Relaxed structures: AgAl

One point defect at a time was put into AgAl: Ag vacancy (site 2 of 4); Ag vacancy (site 4 of 4). The perfect cell has 24 atoms. Its lattice was held, and the atoms relaxed.

AgAl (I4mm), relaxed in r2SCAN:
{"group": "I4mm", "cell": {"a": 4.001, "c": 24.66}, "sites": [["Ag", "2a", 0, 0, 0.0002], ["Ag", "2a", 0, 0, 0.6725], ["Ag", "4b", 0, 0.5, 0.085], ["Ag", "4b", 0, 0.5, 0.4158], ["Al", "2a", 0, 0, 0.1651], ["Al", "2a", 0, 0, 0.3341], ["Al", "2a", 0, 0, 0.5023], ["Al", "2a", 0, 0, 0.836], ["Al", "4b", 0, 0.5, 0.251]]}

AgAl (I4mm), relaxed in PBEsol:
{"group": "I4mm", "cell": {"a": 3.993, "c": 24.43}, "sites": [["Ag", "2a", 0, 0, 0.0004], ["Ag", "2a", 0, 0, 0.6718], ["Ag", "4b", 0, 0.5, 0.0844], ["Ag", "4b", 0, 0.5, 0.4168], ["Al", "2a", 0, 0, 0.1628], ["Al", "2a", 0, 0, 0.3355], ["Al", "2a", 0, 0, 0.5023], ["Al", "2a", 0, 0, 0.838], ["Al", "4b", 0, 0.5, 0.2504]]}

AgAl (I4mm), relaxed in r2SCAN+D3(BJ):
{"group": "I4mm", "cell": {"a": 3.975, "c": 24.462}, "sites": [["Ag", "2a", 0, 0, 0.0002], ["Ag", "2a", 0, 0, 0.6726], ["Ag", "4b", 0, 0.5, 0.085], ["Ag", "4b", 0, 0.5, 0.4157], ["Al", "2a", 0, 0, 0.1653], ["Al", "2a", 0, 0, 0.3339], ["Al", "2a", 0, 0, 0.5022], ["Al", "2a", 0, 0, 0.8358], ["Al", "4b", 0, 0.5, 0.2511]]}

A neutral Ag vacancy (site 2 of 4) in AgAl (I4mm), 24-atom cell, relaxed in r2SCAN:
23
Lattice="-4.0006 4.0006 0 -4.0006 -4.0006 0 2.0003 2.0003 12.3299" pbc="T T T"
Ag -4.003 -2.005 2.079
Ag -6.005 -0.003 2.079
Ag -1.996 0.003 2.079
Ag -3.998 2.005 2.079
Al -4.001 0 4.028
Al -2 -2 4.103
Al 0 0 4.15
Al -2 2 4.104
Al -4.001 -1.945 6.198
Al -5.946 0 6.198
Al -2.055 0 6.198
Al -4 1.945 6.198
Ag 0 0 8.063
Al -2 -2 8.226
Al -2 2 8.224
Ag -2.013 0.001 10.185
Ag -4 1.987 10.185
Ag -0.001 2.013 10.185
Ag -1.987 4 10.185
Al -4.001 0 12.207
Ag -2 -2 12.305
Al 0 0 12.286
Ag -2 2 12.308

A neutral Ag vacancy (site 2 of 4) in AgAl (I4mm), 24-atom cell, relaxed in PBEsol:
23
Lattice="-3.9926 3.9926 0 -3.9926 -3.9926 0 1.9963 1.9963 12.2148" pbc="T T T"
Ag -3.996 -2.001 2.033
Ag -5.994 -0.003 2.033
Ag -1.991 0.003 2.033
Ag -3.989 2.001 2.033
Al -3.993 0 3.943
Al -1.996 -1.996 4.031
Al -1.996 1.996 4.036
Al 0 0 4.066
Al -3.992 -1.944 6.156
Al -5.936 0 6.156
Al -2.049 0 6.156
Al -3.993 1.944 6.156
Ag 0 0 8.008
Al -1.996 -1.996 8.211
Al -1.996 1.996 8.207
Ag -2.01 0.001 10.107
Ag -3.991 1.982 10.107
Ag -0.001 2.01 10.107
Ag -1.982 3.991 10.107
Al -3.993 0 12.1
Ag -1.996 -1.996 12.183
Al 0 0 12.162
Ag -1.996 1.996 12.188

A neutral Ag vacancy (site 2 of 4) in AgAl (I4mm), 24-atom cell, relaxed in r2SCAN+D3(BJ):
23
Lattice="-3.975 3.975 0 -3.975 -3.975 0 1.9875 1.9875 12.231" pbc="T T T"
Ag -3.978 -1.992 2.062
Ag -5.967 -0.003 2.062
Ag -1.983 0.003 2.062
Ag -3.972 1.992 2.062
Al -3.975 0 4.001
Al -1.987 -1.987 4.076
Al 0 0 4.12
Al -1.987 1.987 4.077
Al -3.975 -1.93 6.149
Al -5.905 0 6.149
Al -2.045 0 6.149
Al -3.975 1.93 6.149
Ag 0 0 7.995
Al -1.987 -1.987 8.158
Al -1.987 1.987 8.156
Ag -2.002 0.001 10.099
Ag -3.974 1.973 10.099
Ag -0.001 2.002 10.099
Ag -1.973 3.974 10.099
Al -3.975 0 12.113
Ag -1.987 -1.987 12.205
Al 0 0 12.184
Ag -1.987 1.987 12.207

A neutral Ag vacancy (site 4 of 4) in AgAl (I4mm), 24-atom cell, relaxed in r2SCAN:
23
Lattice="-4.0006 4.0006 0 -4.0006 -4.0006 0 2.0003 2.0003 12.3299" pbc="T T T"
Ag -6.001 0 2.028
Ag -4.001 -2 2.067
Ag -2 0 2.076
Ag -4.001 2 2.053
Al -3.998 0.01 4.045
Al -4.003 3.99 4.045
Al -2.014 -2.008 4.087
Al -1.986 2.008 4.087
Al -2 0 6.155
Al -4.001 2 6.168
Al 0 2 6.179
Al -2 4.001 6.163
Ag -4.007 -0.064 8.121
Ag 0.006 0.064 8.121
Al -5.981 2.01 8.305
Al -2.02 1.99 8.305
Ag -2 0 10.228
Ag -4.001 2 10.238
Ag -2 4.001 10.233
Al -3.989 0.088 12.235
Al -4.012 3.913 12.235
Ag -1.857 2.001 12.259
Ag 1.857 1.999 12.259

A neutral Ag vacancy (site 4 of 4) in AgAl (I4mm), 24-atom cell, relaxed in PBEsol:
23
Lattice="-3.9926 3.9926 0 -3.9926 -3.9926 0 1.9963 1.9963 12.2148" pbc="T T T"
Ag -3.993 -1.996 2.023
Ag -5.989 0 1.985
Ag -1.996 0 2.013
Ag -3.993 1.996 2.007
Al -2.006 -2.001 4.014
Al -3.99 0.008 3.952
Al -1.987 2.001 4.014
Al -3.996 3.984 3.952
Al -1.996 0 6.113
Al -3.993 1.996 6.138
Al 0 1.996 6.134
Al -1.996 3.993 6.12
Ag -3.996 -0.04 8.058
Ag 0.004 0.04 8.058
Al -2.02 -1.989 8.311
Al -1.972 1.989 8.311
Ag -1.996 0 10.151
Ag -3.993 1.996 10.162
Ag -1.996 3.993 10.156
Al -3.985 0.033 12.11
Ag -1.898 1.994 12.147
Ag 1.898 1.998 12.147
Al -4 3.959 12.11

A neutral Ag vacancy (site 4 of 4) in AgAl (I4mm), 24-atom cell, relaxed in r2SCAN+D3(BJ):
23
Lattice="-3.975 3.975 0 -3.975 -3.975 0 1.9875 1.9875 12.231" pbc="T T T"
Ag -3.975 -1.987 2.048
Ag -5.962 0 2.01
Ag -3.975 1.987 2.035
Ag -1.987 0 2.067
Al -3.973 0.009 4.019
Al -3.977 3.966 4.019
Al -2 -1.995 4.058
Al -1.975 1.995 4.058
Al -5.962 0 6.112
Al -1.987 0 6.105
Al -3.975 1.987 6.119
Al 0 1.987 6.124
Ag -3.981 -0.065 8.057
Ag 0.006 0.065 8.057
Al -5.948 1.997 8.237
Al -2.002 1.978 8.237
Ag -1.987 0 10.145
Ag -3.975 1.987 10.156
Ag -1.987 3.975 10.15
Al -3.964 0.085 12.135
Al -3.985 3.889 12.135
Ag -1.837 1.989 12.156
Ag 1.837 1.986 12.156
